Relaxed structures: Mg5Rh4Ga2

Films of Mg5Rh4Ga2 with (001) faces were cut to different thicknesses. Each has the bulk's composition, and bare surfaces. Indices refer to the conventional cell of the ordered crystal (P-1). The in-plane lattice was held at the bulk's, and all atoms relaxed.

The (001) surface of Mg5Rh4Ga2 (P-1), 7.5 Å film, relaxed in r2SCAN:
11
Lattice="7.9366 -0.0046 0 -0.3563 2.9826 0 0 0 19.6173" pbc="T T F"
Mg 5.294 1.852 6
Rh 7.414 0.603 6.755
Mg 1.508 2.348 7.063
Ga 6.809 2.055 8.614
Rh 1.249 0.762 9.216
Mg 3.511 2.122 9.809
Rh 6.13 0.498 10.401
Ga 0.214 2.188 11.003
Mg 5.515 1.895 12.554
Rh -0.035 0.658 12.862
Mg 1.729 2.391 13.618

The (001) surface of Mg5Rh4Ga2 (P-1), 7.5 Å film, relaxed in PBEsol:
11
Lattice="7.9277 0.0001 0 -0.3541 2.9629 0 0 0 19.6173" pbc="T T F"
Mg 5.188 1.821 6.141
Rh 7.39 0.597 6.754
Mg 1.517 2.335 7.041
Ga 6.812 2.042 8.622
Rh 1.236 0.763 9.201
Mg 3.509 2.11 9.809
Rh 6.135 0.494 10.416
Ga 0.206 2.178 10.995
Mg 5.501 1.885 12.576
Rh -0.018 0.66 12.863
Mg 1.829 2.398 13.476

The (001) surface of Mg5Rh4Ga2 (P-1), 14.9 Å film, relaxed in r2SCAN:
22
Lattice="7.9366 -0.0046 0 -0.3563 2.9826 0 0 0 27.0914" pbc="T T F"
Rh 7.59 0.554 6.728
Mg 1.736 2.359 7.199
Mg 5.108 1.527 7.34
Ga 7.392 2.068 8.603
Rh 1.36 0.799 9.691
Mg 3.369 2.551 9.804
Rh 6.158 0.415 10.019
Ga -0.218 2.12 11.225
Mg 5.104 1.666 12.14
Mg 2.139 1.04 12.342
Rh 7.377 0.53 13.14
Rh 3.514 2.852 13.951
Mg 0.815 2.347 14.749
Mg 5.787 1.716 14.951
Ga 3.172 1.267 15.867
Rh 4.732 2.967 17.072
Mg 7.521 0.831 17.287
Rh 1.594 2.588 17.401
Ga 3.499 1.314 18.489
Mg 5.782 1.855 19.751
Mg 1.218 1.028 19.892
Rh 3.3 2.829 20.364

The (001) surface of Mg5Rh4Ga2 (P-1), 14.9 Å film, relaxed in PBEsol:
22
Lattice="7.9277 0.0001 0 -0.3541 2.9629 0 0 0 27.0914" pbc="T T F"
Rh 7.574 0.545 6.713
Mg 1.725 2.332 7.194
Mg 5.114 1.555 7.281
Ga 7.375 2.048 8.598
Rh 1.353 0.781 9.687
Mg 3.374 2.511 9.786
Rh 6.151 0.413 10.024
Ga -0.22 2.1 11.22
Mg 5.095 1.659 12.143
Mg 2.135 1.038 12.338
Rh 7.373 0.529 13.138
Rh 3.507 2.837 13.953
Mg 0.817 2.328 14.754
Mg 5.786 1.707 14.948
Ga 3.173 1.266 15.871
Rh 4.729 2.953 17.067
Mg 7.507 0.855 17.305
Rh 1.599 2.586 17.404
Ga 3.506 1.318 18.493
Mg 5.766 1.812 19.81
Mg 1.228 1.034 19.897
Rh 3.307 2.822 20.378

The (001) surface of Mg5Rh4Ga2 (P-1), 22.4 Å film, relaxed in r2SCAN:
33
Lattice="7.9366 -0.0046 0 -0.3563 2.9826 0 0 0 34.5654" pbc="T T F"
Rh 7.586 0.558 6.728
Mg 1.732 2.36 7.202
Mg 5.1 1.515 7.37
Ga 7.391 2.072 8.603
Rh 1.353 0.802 9.701
Mg 3.357 2.559 9.808
Rh 6.149 0.416 10.015
Ga -0.229 2.123 11.228
Mg 5.092 1.664 12.135
Mg 2.132 1.045 12.352
Rh 7.384 0.539 13.145
Rh 3.509 2.844 13.976
Mg 0.834 2.392 14.769
Mg 5.771 1.713 14.909
Ga 3.203 1.251 15.919
Rh 4.771 2.916 17.106
Mg 7.379 1.261 17.283
Rh 1.695 2.593 17.459
Ga 3.619 1.275 18.647
Mg 1.051 0.813 19.656
Mg 5.988 0.134 19.796
Rh 2.956 2.664 20.59
Rh 7.374 1.982 21.42
Mg 4.69 1.481 22.213
Mg 1.73 0.861 22.431
Ga 7.051 0.403 23.338
Rh 0.673 2.11 24.551
Mg 3.108 2.95 24.757
Rh 5.469 1.724 24.865
Ga 7.367 0.449 25.962
Mg 1.721 1.011 27.195
Mg 5.09 0.166 27.363
Rh 7.172 1.963 27.838

The (001) surface of Mg5Rh4Ga2 (P-1), 22.4 Å film, relaxed in PBEsol:
33
Lattice="7.9277 0.0001 0 -0.3541 2.9629 0 0 0 34.5654" pbc="T T F"
Rh 7.564 0.538 6.717
Mg 1.717 2.324 7.199
Mg 5.104 1.538 7.302
Ga 7.37 2.042 8.601
Rh 1.345 0.774 9.696
Mg 3.362 2.507 9.788
Rh 6.141 0.406 10.025
Ga -0.23 2.094 11.225
Mg 5.084 1.65 12.139
Mg 2.129 1.032 12.345
Rh 7.381 0.528 13.146
Rh 3.503 2.822 13.976
Mg 0.839 2.357 14.769
Mg 5.768 1.697 14.909
Ga 3.203 1.243 15.919
Rh 4.766 2.898 17.107
Mg 7.372 1.257 17.283
Rh 1.696 2.579 17.459
Ga 3.612 1.27 18.647
Mg 1.047 0.816 19.657
Mg 5.977 0.156 19.796
Rh 2.958 2.654 20.589
Rh 7.363 1.985 21.42
Mg 4.686 1.482 22.22
Mg 1.732 0.863 22.426
Ga 7.046 0.42 23.34
Rh 0.674 2.108 24.541
Mg 3.453 0.006 24.778
Rh 5.471 1.739 24.869
Ga 7.373 0.472 25.964
Mg 1.712 0.975 27.263
Mg 5.098 0.189 27.367
Rh 7.179 1.976 27.849
